Relaxed structures: Pt3Te4

In Pt3Te4, one Pt atom in 12 (next to 6 Te) was replaced by Ti, Nb or Ru. All runs used one cell of 28 atoms, in which the atoms and the lattice relaxed.

Ti substituting for Pt (next to 6 Te) in Pt3Te4 (R-3m), 1 in 12, spin-polarized, relaxed in r2SCAN:
{"group": "R-3m", "cell": {"a": 7.987, "c": 38.057}, "sites": [["Pt", "6c", 0, 0, 0.1466], ["Pt", "9e", 0, 0.5, 0], ["Pt", "18h", 0.0011, 0.5005, 0.8526], ["Te", "6c", 0, 0, 0.2969], ["Te", "6c", 0, 0, 0.4495], ["Te", "18h", 0.0012, 0.5006, 0.4481], ["Te", "18h", 0.0072, 0.5036, 0.2945], ["Ti", "3a", 0, 0, 0]]}

Ti substituting for Pt (next to 6 Te) in Pt3Te4 (R-3m), 1 in 12, spin-polarized, relaxed in PBEsol:
{"group": "R-3m", "cell": {"a": 7.956, "c": 36.064}, "sites": [["Pt", "6c", 0, 0, 0.1459], ["Pt", "9e", 0, 0.5, 0], ["Pt", "18h", 0.0017, 0.5008, 0.8531], ["Te", "6c", 0, 0, 0.2951], ["Te", "6c", 0, 0, 0.4474], ["Te", "18h", 0.0018, 0.5009, 0.4457], ["Te", "18h", 0.0058, 0.5029, 0.293], ["Ti", "3a", 0, 0, 0]]}

Nb substituting for Pt (next to 6 Te) in Pt3Te4 (R-3m), 1 in 12, relaxed in r2SCAN:
28
Lattice="3.9142 -6.8752 -0.0527 3.997 6.923 0 -0.0512 4.6449 12.9671" pbc="T T T"
Pt 2.059 -3.542 0.006
Pt 4.094 -0.017 0.006
Nb 7.584 0.233 -0.021
Te 4.053 -2.344 1.373
Te 2.047 1.116 1.396
Te 4.051 4.588 1.396
Te 5.857 1.23 1.752
Te 3.851 -4.521 4.457
Te 1.893 -1.097 4.464
Te 5.837 -1.079 4.457
Te 3.863 2.382 4.532
Pt 3.865 0.067 5.719
Pt 5.869 3.537 5.719
Pt 3.909 6.971 5.723
Pt 1.896 3.517 5.768
Pt 3.849 -2.226 7.229
Pt 1.889 1.205 7.219
Pt 5.853 1.232 7.211
Pt 3.895 4.68 7.219
Te 3.859 2.384 8.426
Te 1.926 5.808 8.503
Te 5.863 5.842 8.459
Te 3.924 9.268 8.503
Te 3.967 0.103 11.328
Te 5.888 3.431 11.328
Te 4.019 6.907 11.54
Te 1.966 3.477 11.636
Pt 2.034 8.053 12.909

Nb substituting for Pt (next to 6 Te) in Pt3Te4 (R-3m), 1 in 12, relaxed in PBEsol:
28
Lattice="3.8845 -6.8447 -0.0523 3.9855 6.9031 0 -0.0487 4.6302 12.2626" pbc="T T T"
Pt 2.043 -3.535 0.008
Pt 4.08 -0.007 0.008
Nb 7.51 0.263 -0.027
Te 4.02 -2.324 1.369
Te 2.004 1.106 1.38
Te 4.026 4.61 1.38
Te 5.799 1.251 1.735
Te 3.845 -4.502 4.118
Te 1.899 -1.1 4.116
Te 5.818 -1.084 4.118
Te 3.843 2.38 4.209
Pt 3.856 0.061 5.38
Pt 1.89 3.507 5.446
Pt 5.857 3.528 5.38
Pt 3.91 6.943 5.376
Pt 1.882 1.194 6.843
Pt 5.835 1.23 6.835
Pt 3.89 4.671 6.843
Pt 3.829 -2.214 6.867
Te 3.839 2.382 8.043
Te 1.932 5.786 8.134
Te 5.837 5.83 8.089
Te 3.923 9.234 8.134
Te 3.95 0.118 10.642
Te 5.855 3.418 10.642
Te 4.001 6.89 10.845
Te 1.921 3.49 10.958
Pt 2.024 8.032 12.209

Ru substituting for Pt (next to 6 Te) in Pt3Te4 (R-3m), 1 in 12, relaxed in r2SCAN:
{"group": "R-3m", "cell": {"a": 8.007, "c": 36.745}, "sites": [["Pt", "6c", 0, 0, 0.1467], ["Pt", "9e", 0, 0.5, 0], ["Pt", "18h", 0.0001, 0.5, 0.8533], ["Ru", "3a", 0, 0, 0], ["Te", "6c", 0, 0, 0.2967], ["Te", "6c", 0, 0, 0.4469], ["Te", "18h", 0.0002, 0.5001, 0.5533], ["Te", "18h", 0.0065, 0.5032, 0.704]]}

Ru substituting for Pt (next to 6 Te) in Pt3Te4 (R-3m), 1 in 12, relaxed in PBEsol:
{"group": "R-3m", "cell": {"a": 7.968, "c": 35.267}, "sites": [["Pt", "6c", 0, 0, 0.1464], ["Pt", "9e", 0, 0.5, 0], ["Pt", "18h", 0, 0.5, 0.8536], ["Ru", "3a", 0, 0, 0], ["Te", "6c", 0, 0, 0.2952], ["Te", "6c", 0, 0, 0.4451], ["Te", "18h", 0.0001, 0.5001, 0.555], ["Te", "18h", 0.0077, 0.5039, 0.7052]]}
